Relaxed structures: Cu2ZnSnSe4

In Cu2ZnSnSe4, one Sn atom in 5 was replaced by Co, Ni or Au. All runs used one cell of 40 atoms, in which the atoms and the lattice relaxed.

Co substituting for Sn in Cu2ZnSnSe4 (I-4), 1 in 5, spin-polarized, relaxed in r2SCAN:
{"group": "I-4", "cell": {"a": 12.652, "c": 11.327}, "sites": [["Co", "2a", 0, 0, 0], ["Cu", "2b", 0, 0, 0.5], ["Cu", "2d", 0, 0.5, 0.75], ["Cu", "8g", 0.1006, 0.7051, 0.9968], ["Cu", "8g", 0.1025, 0.1963, 0.245], ["Se", "8g", 0.0422, 0.3444, 0.1285], ["Se", "8g", 0.0439, 0.8573, 0.3683], ["Se", "8g", 0.0522, 0.8539, 0.8803], ["Se", "8g", 0.0594, 0.3541, 0.6309], ["Se", "8g", 0.2433, 0.7449, 0.1316], ["Sn", "8g", 0.099, 0.7008, 0.5006], ["Zn", "2c", 0, 0.5, 0.25], ["Zn", "8g", 0.0935, 0.1976, 0.7561]]}

Co substituting for Sn in Cu2ZnSnSe4 (I-4), 1 in 5, spin-polarized, relaxed in PBEsol:
{"group": "I-4", "cell": {"a": 12.533, "c": 11.237}, "sites": [["Co", "2a", 0, 0, 0], ["Cu", "2b", 0, 0, 0.5], ["Cu", "2d", 0, 0.5, 0.75], ["Cu", "8g", 0.1023, 0.7055, 0.9967], ["Cu", "8g", 0.1024, 0.1962, 0.243], ["Se", "8g", 0.04, 0.3431, 0.1281], ["Se", "8g", 0.0422, 0.859, 0.3665], ["Se", "8g", 0.0521, 0.8576, 0.885], ["Se", "8g", 0.0621, 0.3547, 0.6333], ["Se", "8g", 0.2434, 0.7435, 0.133], ["Sn", "8g", 0.0976, 0.7007, 0.5003], ["Zn", "2c", 0, 0.5, 0.25], ["Zn", "8g", 0.0934, 0.1966, 0.7576]]}

Co substituting for Sn in Cu2ZnSnSe4 (I-4), 1 in 5, spin-polarized, relaxed in r2SCAN+rVV10:
{"group": "I-4", "cell": {"a": 12.587, "c": 11.272}, "sites": [["Co", "2a", 0, 0, 0], ["Cu", "2b", 0, 0, 0.5], ["Cu", "2d", 0, 0.5, 0.75], ["Cu", "8g", 0.1008, 0.705, 0.9968], ["Cu", "8g", 0.1025, 0.1965, 0.2449], ["Se", "8g", 0.0417, 0.3442, 0.1285], ["Se", "8g", 0.0438, 0.8575, 0.3681], ["Se", "8g", 0.0524, 0.8541, 0.8807], ["Se", "8g", 0.0598, 0.3542, 0.6312], ["Se", "8g", 0.243, 0.7448, 0.1319], ["Sn", "8g", 0.099, 0.7007, 0.5006], ["Zn", "2c", 0, 0.5, 0.25], ["Zn", "8g", 0.0934, 0.1975, 0.7562]]}

Ni substituting for Sn in Cu2ZnSnSe4 (I-4), 1 in 5, spin-polarized, relaxed in r2SCAN:
{"group": "I-4", "cell": {"a": 12.644, "c": 11.31}, "sites": [["Cu", "2b", 0, 0, 0.5], ["Cu", "2d", 0, 0.5, 0.75], ["Cu", "8g", 0.101, 0.7054, 0.9963], ["Cu", "8g", 0.1027, 0.1959, 0.2439], ["Ni", "2a", 0, 0, 0], ["Se", "8g", 0.0421, 0.3445, 0.128], ["Se", "8g", 0.0437, 0.8573, 0.3679], ["Se", "8g", 0.0518, 0.8554, 0.8822], ["Se", "8g", 0.0598, 0.3537, 0.6318], ["Se", "8g", 0.2439, 0.7447, 0.1316], ["Sn", "8g", 0.0983, 0.7009, 0.5004], ["Zn", "2c", 0, 0.5, 0.25], ["Zn", "8g", 0.0937, 0.1969, 0.7569]]}

Ni substituting for Sn in Cu2ZnSnSe4 (I-4), 1 in 5, spin-polarized, relaxed in PBEsol (doubtful):
{"group": "I-4", "cell": {"a": 12.533, "c": 11.243}, "sites": [["Cu", "2b", 0, 0, 0.5], ["Cu", "2d", 0, 0.5, 0.75], ["Cu", "8g", 0.1017, 0.7057, 0.9963], ["Cu", "8g", 0.103, 0.1962, 0.2434], ["Ni", "2a", 0, 0, 0], ["Se", "8g", 0.0402, 0.343, 0.1282], ["Se", "8g", 0.042, 0.8589, 0.3665], ["Se", "8g", 0.0526, 0.8571, 0.8843], ["Se", "8g", 0.0622, 0.3549, 0.6331], ["Se", "8g", 0.2427, 0.7439, 0.1327], ["Sn", "8g", 0.0978, 0.7009, 0.5004], ["Zn", "2c", 0, 0.5, 0.25], ["Zn", "8g", 0.0928, 0.1966, 0.7574]]}

Ni substituting for Sn in Cu2ZnSnSe4 (I-4), 1 in 5, spin-polarized, relaxed in r2SCAN+rVV10:
{"group": "I-4", "cell": {"a": 12.582, "c": 11.252}, "sites": [["Cu", "2b", 0, 0, 0.5], ["Cu", "2d", 0, 0.5, 0.75], ["Cu", "8g", 0.1012, 0.7053, 0.9963], ["Cu", "8g", 0.1027, 0.1961, 0.2438], ["Ni", "2a", 0, 0, 0], ["Se", "8g", 0.0417, 0.3443, 0.1281], ["Se", "8g", 0.0435, 0.8576, 0.3676], ["Se", "8g", 0.0519, 0.8555, 0.8824], ["Se", "8g", 0.0602, 0.3538, 0.6321], ["Se", "8g", 0.2436, 0.7445, 0.1319], ["Sn", "8g", 0.0983, 0.7009, 0.5005], ["Zn", "2c", 0, 0.5, 0.25], ["Zn", "8g", 0.0937, 0.1969, 0.757]]}

Au substituting for Sn in Cu2ZnSnSe4 (I-4), 1 in 5, relaxed in r2SCAN:
{"group": "I-4", "cell": {"a": 12.692, "c": 11.372}, "sites": [["Au", "2a", 0, 0, 0], ["Cu", "2b", 0, 0, 0.5], ["Cu", "2d", 0, 0.5, 0.75], ["Cu", "8g", 0.0982, 0.7031, 0.9964], ["Cu", "8g", 0.1043, 0.1985, 0.2504], ["Se", "8g", 0.0429, 0.3438, 0.1301], ["Se", "8g", 0.0443, 0.857, 0.369], ["Se", "8g", 0.0565, 0.8453, 0.8713], ["Se", "8g", 0.058, 0.3556, 0.6291], ["Se", "8g", 0.2404, 0.7471, 0.1293], ["Sn", "8g", 0.1005, 0.7006, 0.5], ["Zn", "2c", 0, 0.5, 0.25], ["Zn", "8g", 0.0937, 0.1992, 0.7528]]}

Au substituting for Sn in Cu2ZnSnSe4 (I-4), 1 in 5, relaxed in PBEsol:
{"group": "I-4", "cell": {"a": 12.594, "c": 11.31}, "sites": [["Au", "2a", 0, 0, 0], ["Cu", "2b", 0, 0, 0.5], ["Cu", "2d", 0, 0.5, 0.75], ["Cu", "8g", 0.0985, 0.703, 0.997], ["Cu", "8g", 0.1039, 0.199, 0.2504], ["Se", "8g", 0.0415, 0.3425, 0.1307], ["Se", "8g", 0.0429, 0.8585, 0.3681], ["Se", "8g", 0.0571, 0.8457, 0.872], ["Se", "8g", 0.06, 0.3568, 0.6302], ["Se", "8g", 0.239, 0.7459, 0.1303], ["Sn", "8g", 0.1002, 0.7006, 0.5002], ["Zn", "2c", 0, 0.5, 0.25], ["Zn", "8g", 0.0938, 0.1991, 0.7527]]}

Au substituting for Sn in Cu2ZnSnSe4 (I-4), 1 in 5, relaxed in r2SCAN+rVV10:
{"group": "I-4", "cell": {"a": 12.628, "c": 11.316}, "sites": [["Au", "2a", 0, 0, 0], ["Cu", "2b", 0, 0, 0.5], ["Cu", "2d", 0, 0.5, 0.75], ["Cu", "8g", 0.0982, 0.703, 0.9965], ["Cu", "8g", 0.1042, 0.1988, 0.2507], ["Se", "8g", 0.0426, 0.3437, 0.1303], ["Se", "8g", 0.0442, 0.8573, 0.3688], ["Se", "8g", 0.0568, 0.8454, 0.8713], ["Se", "8g", 0.0584, 0.3557, 0.6293], ["Se", "8g", 0.24, 0.7471, 0.1295], ["Sn", "8g", 0.1005, 0.7006, 0.5001], ["Zn", "2c", 0, 0.5, 0.25], ["Zn", "8g", 0.0936, 0.1991, 0.7528]]}
